Relaxed structures: GaAl5As3Sb3

One point defect at a time was put into GaAl5As3Sb3: Ga-on-Al antisite (site 2 of 5); Sb vacancy (site 3 of 3). The perfect cell has 24 atoms. Its lattice was held, and the atoms relaxed.

GaAl5As3Sb3 (Cm), relaxed in r2SCAN (VASP):
{"group": "Cm", "cell": {"a": 21.791, "b": 4.191, "c": 7.254, "beta": 109.37}, "sites": [["Al", "2a", 0.0063, 0, 0.0041], ["Al", "2a", 0.008, 0.5, 0.51], ["Al", "2a", 0.1634, 0, 0.4827], ["Al", "2a", 0.3248, 0.5, 0.4899], ["Al", "2a", 0.3338, 0, 0.0029], ["As", "2a", 0.0431, 0, 0.3735], ["As", "2a", 0.0434, 0.5, 0.8794], ["As", "2a", 0.2038, 0.5, 0.3713], ["Ga", "2a", 0.1631, 0.5, 0.009], ["Sb", "2a", 0.2056, 0, 0.8722], ["Sb", "2a", 0.3772, 0.5, 0.8721], ["Sb", "2a", 0.3774, 0, 0.3831]]}

GaAl5As3Sb3 (started in Cm), relaxed in PBEsol (VASP) (doubtful: it relaxed to a cell whose proportions differ from the given one's by over 8%):
24
Lattice="-2.4089 -4.1874 6.8308 2.4089 -4.1874 -6.8308 10.8802 2.0937 0.0141" pbc="T T T"
As 2.442 -4.187 -4.281
As 5.947 -2.094 -4.292
Sb 9.703 -4.188 -4.197
Al 4.801 -4.188 -3.527
Al 8.296 -2.094 -3.48
Al 1.358 -6.281 -3.345
Al 1.358 -2.093 -3.345
Sb 4.782 -4.188 -0.865
Sb 8.515 -2.094 -0.867
Sb 4.782 0 -0.865
As 1.238 -6.28 -0.821
As 1.238 -2.093 -0.821
Al 0.125 -4.187 0.025
Al 7.258 -4.188 0.032
Al 0.125 0.001 0.025
Al 7.258 0 0.032
Ga 3.529 -6.281 0.066
Ga 3.529 -2.094 0.066
As 0.033 -4.187 2.55
As 3.538 -2.094 2.538
Sb 7.294 -4.188 2.634
Al 2.392 -4.188 3.304
Al 5.887 -2.094 3.351
Sb 6.106 -2.094 5.963

A neutral Ga-on-Al antisite (site 2 of 5) in GaAl5As3Sb3 (Cm), 24-atom cell, relaxed in r2SCAN (VASP):
24
Lattice="-2.4133 -4.1907 6.8409 2.4133 -4.1907 -6.8409 10.8955 2.0953 0.0126" pbc="T T T"
As 2.45 -4.191 -4.286
As 5.958 -2.096 -4.298
Sb 9.707 -4.191 -4.217
Al 4.808 -4.191 -3.535
Al 8.307 -2.094 -3.482
Al 1.354 -6.286 -3.356
Al 1.357 -2.095 -3.352
Sb 4.788 -4.19 -0.87
Sb 8.524 -2.091 -0.863
Sb 4.808 0 -0.864
As 1.234 -6.288 -0.827
As 1.24 -2.093 -0.824
Al 0.128 -4.188 0.029
Al 7.264 -4.19 0.03
Al 0.123 -0.002 0.027
Ga 7.273 0 0.032
Ga 3.535 -6.29 0.063
Ga 3.538 -2.091 0.066
As 3.545 -2.095 2.544
As 0.04 -4.19 2.559
Sb 7.299 -4.191 2.631
Al 2.4 -4.191 3.309
Al 5.894 -2.098 3.359
Sb 6.107 -2.099 5.977

A neutral Ga-on-Al antisite (site 2 of 5) in GaAl5As3Sb3 (Cm), 24-atom cell, relaxed in PBEsol (VASP) (doubtful: it relaxed to a cell whose proportions differ from the given one's by over 8%):
24
Lattice="-2.4089 -4.1874 6.8308 2.4089 -4.1874 -6.8308 10.8802 2.0937 0.0141" pbc="T T T"
As 2.441 -4.188 -4.282
As 5.946 -2.095 -4.294
Sb 9.697 -4.187 -4.209
Al 4.8 -4.188 -3.526
Al 8.294 -2.093 -3.48
Al 1.353 -6.281 -3.349
Al 1.358 -2.093 -3.344
Sb 4.78 -4.188 -0.864
Sb 8.511 -2.087 -0.864
Sb 4.804 -0.001 -0.858
As 1.235 -6.283 -0.825
As 1.242 -2.091 -0.821
Al 0.126 -4.185 0.026
Al 7.255 -4.186 0.034
Al 0.12 -0.002 0.024
Ga 7.265 0 0.033
Ga 3.531 -6.287 0.064
Ga 3.535 -2.089 0.067
As 3.537 -2.094 2.538
As 0.035 -4.187 2.553
Sb 7.294 -4.188 2.635
Al 2.396 -4.188 3.308
Al 5.885 -2.095 3.35
Sb 6.098 -2.099 5.965

A neutral Sb vacancy (site 3 of 3) in GaAl5As3Sb3 (Cm), 24-atom cell, spin-polarized, relaxed in r2SCAN (VASP):
23
Lattice="-2.4133 -4.1907 6.8409 2.4133 -4.1907 -6.8409 10.8955 2.0953 0.0126" pbc="T T T"
As 2.419 -4.168 -4.335
As 5.968 -2.112 -4.327
Al 8.395 -2.33 -3.611
Al 4.803 -4.189 -3.547
Al 1.275 -2.092 -3.359
As 1.168 -6.286 -0.865
Sb 4.794 -4.186 -0.877
Sb 8.427 -1.997 -0.884
As 1.223 -2.098 -0.843
Sb 4.854 -0.003 -0.806
Ga 3.517 -6.294 0.027
Al 0.042 -4.162 -0.03
Al 7.317 -4.189 0.003
Ga 3.52 -2.088 0.049
Al 0.035 -0.032 -0.049
Al 7.179 0.006 0.578
As 0.068 -4.225 2.537
As 3.566 -2.073 2.529
Sb 7.225 -4.186 2.616
Al 5.978 -1.865 3.241
Al 2.485 -4.189 3.345
Al -0.722 -2.105 3.55
Sb 6.012 -2.188 5.954

A neutral Sb vacancy (site 3 of 3) in GaAl5As3Sb3 (Cm), 24-atom cell, spin-polarized, relaxed in PBEsol (VASP) (doubtful: it relaxed to a cell whose proportions differ from the given one's by over 8%):
23
Lattice="-2.4089 -4.1874 6.8308 2.4089 -4.1874 -6.8308 10.8802 2.0937 0.0141" pbc="T T T"
As 2.403 -4.157 -4.345
As 5.951 -2.118 -4.33
Al 8.371 -2.325 -3.594
Al 4.783 -4.193 -3.537
Al 1.273 -2.089 -3.359
As 1.166 -6.282 -0.887
Sb 4.793 -4.184 -0.871
Sb 8.411 -1.976 -0.874
As 1.231 -2.094 -0.843
Sb 4.89 -0.005 -0.773
Ga 3.512 -6.295 0.009
Al 0.05 -4.164 -0.034
Al 7.322 -4.193 0
Ga 3.524 -2.082 0.047
Al 7.206 0.009 0.664
As 0.073 -4.228 2.529
As 3.564 -2.071 2.525
Sb 7.205 -4.179 2.617
Al 5.974 -1.843 3.241
Al 2.495 -4.185 3.361
Al -0.803 -2.105 3.484
Sb 5.997 -2.214 5.942
Al -2.375 -4.212 6.768
